Orthorhombic TiTaVN3 from first principles

TiTaVN3 was modelled from TiNbVN3 (Imm2; itself made from NbN by substitution) by replacing Nb by Ta.

The geometry is from r2SCAN (VASP, 520 eV cutoff) under symmetry constraints. Values from PBEsol (VASP), the machine-learned potential PET-OMat-S and LAK (VASP) follow a separate relaxation.

Computing times, on virtual CPUs of a shared Intel Xeon server
Method | k-points | One run
r2SCAN (VASP) | 12×12×12 | not given
r2SCAN (GPAW) | 12×12×12 | 13 min on 8 CPUs
PBEsol (VASP) | 12×12×12 | not given
LAK (VASP) | 12×12×12 | not given
PET-OMat-S | n/a | under 1 s on 1 CPU
One run is the wall time to compute the 6-atom cell from scratch, at fixed geometry with those k-points, plus any analysis of its bands, orbitals and charges, which differs between methods.

A machine-learned potential finds that this structure, once disturbed, distorts and gains at least 11 meV per atom. The density of states is a broadened average over interpolated bands, and can be 20% or more from the value at the Fermi level itself.

Orthorhombic, Imm2 (No. 44), with a = 3.010 Å, b = 4.256 Å, c = 9.098 Å
N 2a (0, 0, 0.002), 2a (0, 0, 0.328), 2a (0, 0, 0.667)
Ti 2b (1/2, 0, 0.175)
V 2b (0, 1/2, 0.334)
Ta 2b (1/2, 0, 0.494)

Method | Formation energy (eV/atom) | Volume per atom (Å³) | Density of states at E_F (states/eV per atom)
r2SCAN | −1.418 | 9.71 | 0.54
PBEsol | −1.432 | 9.50 | 0.56
PET-OMat-S | −1.270 | 9.83 | n/a
LAK | −1.300 | 9.96 | 0.54

It has no band gap in r2SCAN.

At 0 K, PET-OMat-S finds it unstable, with imaginary vibration at the zone centre (down to 103i cm⁻¹).